Gd3FeAlS7 (P63)

The starting structure is a calculated one from the Open Quantum Materials Database.

We optimised the atoms and lattice with plane-wave PBEsol in our DFT code, keeping the symmetry. For comparison we relaxed it with the machine-learned potential SevenNet-0.

Computing times, on virtual CPUs of a shared AMD EPYC server
Method | k-points | One run
PBEsol (our DFT code) | 3×3×3 | 92 s on 2 CPUs
r2SCAN (our DFT code) | 3×3×3 | 82 s on 2 CPUs
OFR2 (VASP) | 3×3×3 | not given
SCAN+rVV10 (VASP) | 3×3×3 | not given
HSE06 (VASP) | 2×2×2 | not given
SevenNet-0 | n/a | under 1 s on 1 CPU
One run is the wall time to compute the 24-atom cell from scratch, at fixed geometry with those k-points, plus any analysis of its bands, orbitals and charges, which differs between methods.

The formation energy's elemental references include the S8 molecule. PBEsol: Without U the 4f levels lie too near the Fermi level. Bulk Gd3FeAlS7 was computed with parallel spins. At its relaxed geometry under PBEsol, the lower of two antiparallel starts ends within 15 meV per magnetic atom, so the true order is left open.

data_Gd3FeAlS7
_symmetry_space_group_name_H-M 'P63'
_symmetry_Int_Tables_number 173
_cell_length_a 9.378
_cell_length_b 9.378
_cell_length_c 6.146
_cell_angle_alpha 90
_cell_angle_beta 90
_cell_angle_gamma 120
loop_
_atom_site_label
_atom_site_fract_x
_atom_site_fract_y
_atom_site_fract_z
Al1 0.3333 0.6667 0.4161
S1 0.6667 0.3333 0.2768
S2 0.0818 0.555 0.2704
S3 0.2147 0.1171 0.0932
Fe1 0 0 0.3412
Gd1 0.3753 0.2075 0.49

Formation energy (eV/atom): PBEsol gives −1.666, SevenNet-0 gives −1.593
Bulk modulus (GPa): PBEsol gives 65, SevenNet-0 gives 57
Shear modulus (GPa): PBEsol gives 34, SevenNet-0 gives 25

The hybrid CAM-B3LYP in our DFT code has no result, as its spin state isn't that of the method which corrects for its k-mesh. The hybrid HSE06 in our DFT code has no result, as its spin state isn't that of the method which corrects for its k-mesh.

At 0 K, PBEsol finds no imaginary vibration at the zone centre, though r2SCAN in our DFT code finds it unstable, with imaginary vibration at the zone centre (down to 462i cm⁻¹).